Rh3Ni (Pmmm)

The starting structure is a calculated one from the Alexandria database (agm003190807).

Method
We optimised the atoms and lattice with plane-wave PBEsol in our DFT code, keeping the symmetry. We then ran the hybrid HSE06 (our DFT code) and the hybrid HSEsol (our DFT code) on the result. For comparison we relaxed it with the machine-learned potential PET-OMat-S.

Computing times, on virtual CPUs of a shared AMD EPYC server
Method | k-points | One run
PBEsol (our DFT code) | 14×10×7 | 30 s on 1 CPU
v2-sregTM (VASP) | 14×10×7 | not given
r2SCAN (our DFT code) | 14×10×7 | 26 s on 1 CPU
HSE06 (our DFT code) | 13×10×7 | 40 s on 6 CPUs
HSEsol (our DFT code) | 13×10×7 | 39 s on 6 CPUs
PET-OMat-S | n/a | under 1 s on 1 CPU
One run is the wall time to compute the 4-atom cell from scratch, at fixed geometry with those k-points, plus any analysis of its bands, orbitals and charges, which differs between methods.

The properties listed below are for a state with no moment on Ni. The Fermi velocity is from interpolated bands, which at times puts it 10 to 20% too low. HSE06 tends to make a metal's bands too wide and its moments too large, so a GGA is often nearer to measurement. HSEsol tends to make a metal's bands too wide and its moments too large, so a GGA is often nearer to measurement. HSEsol is HSE06's screened hybrid on PBEsol in place of PBE. The density of states is a broadened average over interpolated bands, and can be 20% or more from the value at the Fermi level itself.

Properties
Property | Method and value
Formation energy (eV/atom) | PBEsol gives 0.034, PET-OMat-S gives 0.030
Volume per atom (Å³) | PBEsol gives 12.81, PET-OMat-S gives 13.32
Bulk modulus (GPa) | PBEsol gives 279, PET-OMat-S gives 232
Density of states at E_F (states/eV per atom) | PBEsol gives 1.55, HSE06 gives 0.98, HSEsol gives 0.98
Shear modulus (GPa) | PBEsol gives 143, PET-OMat-S gives 118
Debye temperature from elasticity (K) | PBEsol gives 491, PET-OMat-S gives 449
Highest phonon at Γ (cm⁻¹) | PBEsol gives 250, PET-OMat-S gives 232
Mean Fermi velocity (10⁵ m/s) | PBEsol gives 2.8, HSE06 gives 4.2, HSEsol gives 4.2

It has no band gap in PBEsol, and the states at the Fermi level are mainly Rh d and Ni d. It has none in HSE06 or HSEsol either.

Stability
At 0 K, PBEsol finds no imaginary vibration at the zone centre. In PBEsol it is unstable against its elements.

Structure
data_Rh3Ni
_symmetry_space_group_name_H-M 'Pmmm'
_symmetry_Int_Tables_number 47
_cell_length_a 2.653
_cell_length_b 3.682
_cell_length_c 5.244
_cell_angle_alpha 90
_cell_angle_beta 90
_cell_angle_gamma 90
loop_
_atom_site_label
_atom_site_fract_x
_atom_site_fract_y
_atom_site_fract_z
Ni1 0 0 0
Rh1 0 0 0.5
Rh2 0.5 0.5 0.2441